Relaxed structures: Ta2WMo3N4

In Ta2WMo3N4, one N atom in 16 (site 2 of 4) was replaced by C or O. All runs used one cell of 40 atoms, in which the atoms and the lattice relaxed.

Ta2WMo3N4 (P4mm), relaxed in r2SCAN+rVV10:
{"group": "P4mm", "cell": {"a": 3.009, "c": 12.54}, "sites": [["Mo", "1a", 0, 0, 0.5042], ["Mo", "1a", 0, 0, 0.8535], ["Mo", "1b", 0.5, 0.5, 0.9953], ["N", "1a", 0, 0, 0.3249], ["N", "1a", 0, 0, 0.6774], ["N", "1b", 0.5, 0.5, 0.1747], ["N", "1b", 0.5, 0.5, 0.8225], ["Ta", "1a", 0, 0, 0.1459], ["Ta", "1b", 0.5, 0.5, 0.3543], ["W", "1b", 0.5, 0.5, 0.6473]]}

Ta2WMo3N4 (P4mm), relaxed in HSE06:
{"group": "P4mm", "cell": {"a": 3.003, "c": 12.488}, "sites": [["Mo", "1a", 0, 0, 0.9946], ["Mo", "1b", 0.5, 0.5, 0.5047], ["Mo", "1b", 0.5, 0.5, 0.8532], ["N", "1a", 0, 0, 0.1741], ["N", "1a", 0, 0, 0.8229], ["N", "1b", 0.5, 0.5, 0.3253], ["N", "1b", 0.5, 0.5, 0.6773], ["Ta", "1a", 0, 0, 0.3544], ["Ta", "1b", 0.5, 0.5, 0.1459], ["W", "1a", 0, 0, 0.6477]]}

C substituting for N (site 2 of 4) in Ta2WMo3N4 (P4mm), 1 in 16, relaxed in r2SCAN:
{"group": "I4mm", "cell": {"a": 6.031, "c": 25.204}, "sites": [["C", "2a", 0, 0, 0.4138], ["Mo", "2a", 0, 0, 0.0023], ["Mo", "2a", 0, 0, 0.5028], ["Mo", "4b", 0, 0.5, 0.0025], ["Mo", "8c", 0.2497, 0.2497, 0.2478], ["Mo", "8c", 0.2499, 0.2499, 0.5734], ["N", "2a", 0, 0, 0.0884], ["N", "2a", 0, 0, 0.5893], ["N", "2a", 0, 0, 0.912], ["N", "4b", 0, 0.5, 0.0886], ["N", "4b", 0, 0.5, 0.4126], ["N", "8c", 0.2488, 0.2488, 0.8371], ["N", "8c", 0.25, 0.25, 0.1614], ["Ta", "2a", 0, 0, 0.3251], ["Ta", "2a", 0, 0, 0.823], ["Ta", "4b", 0, 0.5, 0.3227], ["Ta", "8c", 0.2484, 0.2484, 0.4267], ["W", "2a", 0, 0, 0.1761], ["W", "2a", 0, 0, 0.6764], ["W", "4b", 0, 0.5, 0.1763]]}

C substituting for N (site 2 of 4) in Ta2WMo3N4 (P4mm), 1 in 16, relaxed in PBEsol:
{"group": "I4mm", "cell": {"a": 6.013, "c": 24.964}, "sites": [["C", "2a", 0, 0, 0.4142], ["Mo", "2a", 0, 0, 0.0021], ["Mo", "2a", 0, 0, 0.5027], ["Mo", "4b", 0, 0.5, 0.0023], ["Mo", "8c", 0.2497, 0.2497, 0.2479], ["Mo", "8c", 0.2499, 0.2499, 0.5738], ["N", "2a", 0, 0, 0.0882], ["N", "2a", 0, 0, 0.5891], ["N", "2a", 0, 0, 0.9125], ["N", "4b", 0, 0.5, 0.0884], ["N", "4b", 0, 0.5, 0.413], ["N", "8c", 0.2488, 0.2488, 0.8367], ["N", "8c", 0.25, 0.25, 0.6615], ["Ta", "2a", 0, 0, 0.3259], ["Ta", "2a", 0, 0, 0.8236], ["Ta", "4b", 0, 0.5, 0.3234], ["Ta", "8c", 0.2486, 0.2486, 0.4261], ["W", "2a", 0, 0, 0.1757], ["W", "2a", 0, 0, 0.6761], ["W", "4b", 0, 0.5, 0.1759]]}

C substituting for N (site 2 of 4) in Ta2WMo3N4 (P4mm), 1 in 16, relaxed in r2SCAN+rVV10:
{"group": "I4mm", "cell": {"a": 6.021, "c": 25.132}, "sites": [["C", "2a", 0, 0, 0.4138], ["Mo", "2a", 0, 0, 0.0022], ["Mo", "2a", 0, 0, 0.5028], ["Mo", "4b", 0, 0.5, 0.0024], ["Mo", "8c", 0.2497, 0.2497, 0.2478], ["Mo", "8c", 0.2499, 0.2499, 0.5734], ["N", "2a", 0, 0, 0.0885], ["N", "2a", 0, 0, 0.5894], ["N", "2a", 0, 0, 0.912], ["N", "4b", 0, 0.5, 0.0887], ["N", "4b", 0, 0.5, 0.4125], ["N", "8c", 0.2488, 0.2488, 0.8371], ["N", "8c", 0.2499, 0.2499, 0.1613], ["Ta", "2a", 0, 0, 0.3251], ["Ta", "2a", 0, 0, 0.823], ["Ta", "4b", 0, 0.5, 0.3228], ["Ta", "8c", 0.2484, 0.2484, 0.4267], ["W", "2a", 0, 0, 0.1761], ["W", "2a", 0, 0, 0.6764], ["W", "4b", 0, 0.5, 0.1763]]}

C substituting for N (site 2 of 4) in Ta2WMo3N4 (P4mm), 1 in 16, relaxed in HSE06:
{"group": "I4mm", "cell": {"a": 6.008, "c": 25.025}, "sites": [["C", "2a", 0, 0, 0.4141], ["Mo", "2a", 0, 0, 0.0026], ["Mo", "2a", 0, 0, 0.5033], ["Mo", "4b", 0, 0.5, 0.0029], ["Mo", "8c", 0.2497, 0.2497, 0.2475], ["Mo", "8c", 0.2498, 0.2498, 0.5736], ["N", "2a", 0, 0, 0.0882], ["N", "2a", 0, 0, 0.589], ["N", "2a", 0, 0, 0.9122], ["N", "4b", 0, 0.5, 0.0885], ["N", "4b", 0, 0.5, 0.4128], ["N", "8c", 0.2487, 0.2487, 0.8369], ["N", "8c", 0.25, 0.25, 0.6614], ["Ta", "2a", 0, 0, 0.3253], ["Ta", "2a", 0, 0, 0.823], ["Ta", "4b", 0, 0.5, 0.3228], ["Ta", "8c", 0.2483, 0.2483, 0.4266], ["W", "2a", 0, 0, 0.1759], ["W", "2a", 0, 0, 0.6762], ["W", "4b", 0, 0.5, 0.176]]}

O substituting for N (site 2 of 4) in Ta2WMo3N4 (P4mm), 1 in 16, relaxed in r2SCAN:
{"group": "I4mm", "cell": {"a": 6.037, "c": 25.121}, "sites": [["Mo", "2a", 0, 0, 0.0029], ["Mo", "2a", 0, 0, 0.503], ["Mo", "4b", 0, 0.5, 0.0025], ["Mo", "8c", 0.2491, 0.2491, 0.0733], ["Mo", "8c", 0.2493, 0.2493, 0.7477], ["N", "2a", 0, 0, 0.0888], ["N", "2a", 0, 0, 0.5878], ["N", "2a", 0, 0, 0.9129], ["N", "4b", 0, 0.5, 0.0887], ["N", "4b", 0, 0.5, 0.4131], ["N", "8c", 0.2488, 0.2488, 0.3379], ["N", "8c", 0.2499, 0.2499, 0.1614], ["O", "2a", 0, 0, 0.4105], ["Ta", "2a", 0, 0, 0.32], ["Ta", "2a", 0, 0, 0.8224], ["Ta", "4b", 0, 0.5, 0.3231], ["Ta", "8c", 0.2444, 0.2444, 0.9276], ["W", "2a", 0, 0, 0.1765], ["W", "2a", 0, 0, 0.676], ["W", "4b", 0, 0.5, 0.1762]]}

O substituting for N (site 2 of 4) in Ta2WMo3N4 (P4mm), 1 in 16, relaxed in PBEsol:
{"group": "I4mm", "cell": {"a": 6.017, "c": 24.898}, "sites": [["Mo", "2a", 0, 0, 0.0029], ["Mo", "2a", 0, 0, 0.5028], ["Mo", "4b", 0, 0.5, 0.0025], ["Mo", "8c", 0.2491, 0.2491, 0.7479], ["Mo", "8c", 0.2494, 0.2494, 0.0738], ["N", "2a", 0, 0, 0.0884], ["N", "2a", 0, 0, 0.5874], ["N", "2a", 0, 0, 0.9134], ["N", "4b", 0, 0.5, 0.0884], ["N", "4b", 0, 0.5, 0.4135], ["N", "8c", 0.2487, 0.2487, 0.3375], ["N", "8c", 0.2499, 0.2499, 0.1615], ["O", "2a", 0, 0, 0.4108], ["Ta", "2a", 0, 0, 0.3205], ["Ta", "2a", 0, 0, 0.8232], ["Ta", "4b", 0, 0.5, 0.3238], ["Ta", "8c", 0.2448, 0.2448, 0.9271], ["W", "2a", 0, 0, 0.176], ["W", "2a", 0, 0, 0.6754], ["W", "4b", 0, 0.5, 0.1758]]}

O substituting for N (site 2 of 4) in Ta2WMo3N4 (P4mm), 1 in 16, relaxed in r2SCAN+rVV10:
{"group": "I4mm", "cell": {"a": 6.026, "c": 25.052}, "sites": [["Mo", "2a", 0, 0, 0.0028], ["Mo", "2a", 0, 0, 0.5029], ["Mo", "4b", 0, 0.5, 0.0025], ["Mo", "8c", 0.2492, 0.2492, 0.0733], ["Mo", "8c", 0.2492, 0.2492, 0.7478], ["N", "2a", 0, 0, 0.0888], ["N", "2a", 0, 0, 0.5878], ["N", "2a", 0, 0, 0.9129], ["N", "4b", 0, 0.5, 0.0888], ["N", "4b", 0, 0.5, 0.413], ["N", "8c", 0.2487, 0.2487, 0.338], ["N", "8c", 0.2499, 0.2499, 0.1613], ["O", "2a", 0, 0, 0.4104], ["Ta", "2a", 0, 0, 0.3201], ["Ta", "2a", 0, 0, 0.8225], ["Ta", "4b", 0, 0.5, 0.3231], ["Ta", "8c", 0.2445, 0.2445, 0.9276], ["W", "2a", 0, 0, 0.1766], ["W", "2a", 0, 0, 0.676], ["W", "4b", 0, 0.5, 0.1763]]}

O substituting for N (site 2 of 4) in Ta2WMo3N4 (P4mm), 1 in 16, relaxed in HSE06:
{"group": "I4mm", "cell": {"a": 6.013, "c": 24.946}, "sites": [["Mo", "2a", 0, 0, 0.0031], ["Mo", "2a", 0, 0, 0.5032], ["Mo", "4b", 0, 0.5, 0.0028], ["Mo", "8c", 0.2491, 0.2491, 0.0734], ["Mo", "8c", 0.2492, 0.2492, 0.7476], ["N", "2a", 0, 0, 0.0887], ["N", "2a", 0, 0, 0.5878], ["N", "2a", 0, 0, 0.9132], ["N", "4b", 0, 0.5, 0.0885], ["N", "4b", 0, 0.5, 0.4134], ["N", "8c", 0.2488, 0.2488, 0.3377], ["N", "8c", 0.2498, 0.2498, 0.1613], ["O", "2a", 0, 0, 0.4108], ["Ta", "2a", 0, 0, 0.32], ["Ta", "2a", 0, 0, 0.8224], ["Ta", "4b", 0, 0.5, 0.3232], ["Ta", "8c", 0.2442, 0.2442, 0.9276], ["W", "2a", 0, 0, 0.1764], ["W", "2a", 0, 0, 0.6758], ["W", "4b", 0, 0.5, 0.1761]]}
